Orthorhombic Sc3GaAl2P6 from first principles

This crystal was derived from Ga2AlN3 (C2221; itself made from GaN by substitution) by rearranging the Al and Ga atoms into a pattern of space group C222, then replacing N by P, then replacing 75% of the Ga by Sc in an ordered pattern.

VASP relaxed the cell in HSE06, with PBE PAW potentials (Al, P, Sc_sv, Ga_d), a 450 eV cutoff, Gaussian smearing of 0.02 eV, 25% exact exchange screened at 0.2 1/Å, and energies, forces and stresses corrected to twice the k-points along each axis by r2SCAN's change. A copy was also relaxed with r2SCAN (VASP) and the machine-learned potential PET-OMAD-S.

Computing times, on virtual CPUs of a shared Intel Xeon server
Method | k-points | One run
HSE06 (VASP) | 3×3×3 | 7.9 min on 16 CPUs
r2SCAN (VASP) | 5×5×4 | 4.1 min on 2 CPUs
TASK (VASP) | 5×5×4 | 29 min on 1 CPU
PET-OMAD-S | n/a | under 1 s on 1 CPU
One run is the wall time to compute the 12-atom cell from scratch, at fixed geometry with those k-points, plus any analysis of its bands, orbitals and charges, which differs between methods. Semilocal runs correct the energies, forces and stresses of HSE06 (VASP) for a coarse k-mesh, and a single run's time leaves them out.

An atom moved by 0.9 Å as the cell relaxed, so its bonds may not be those that it was built with. The cell's proportions changed by 59% as it relaxed. A machine-learned potential finds that this structure, once disturbed, distorts and gains at least 64 meV per atom. The formation energy's elemental references include orthorhombic P. The HSE06 k-mesh is coarse, which can put its gap about 0.05 eV off.

{"space_group": "C222 (No. 21)", "abc_angstrom": [6.356, 12.361, 6.238], "angles": [90, 90, 90], "sites": [["P", "4k", 0.25, 0.25, 0.1915], ["P", "8l", 0.2296, 0.0971, 0.7241], ["Al", "4g", 0, 0.1555, 0], ["Ga", "2d", 0, 0, 0.5], ["Sc", "2b", 0, 0.5, 0], ["Sc", "4h", 0, 0.2697, 0.5]]}

Property | HSE06 | r2SCAN | PET-OMAD-S
Band gap (eV) | 0.60 | 0.24 | n/a
Formation energy (eV/atom) | −0.819 | −0.835 | −0.710
Volume per atom (Å³) | 20.42 | 20.52 | 19.68
Harmonic-mean electron mass (m_e) | 0.585 | n/a | n/a

In HSE06 the valence edge is mainly P p and Sc d.

At 0 K, PET-OMAD-S finds it unstable, with imaginary vibration at the zone centre (down to 108i cm⁻¹).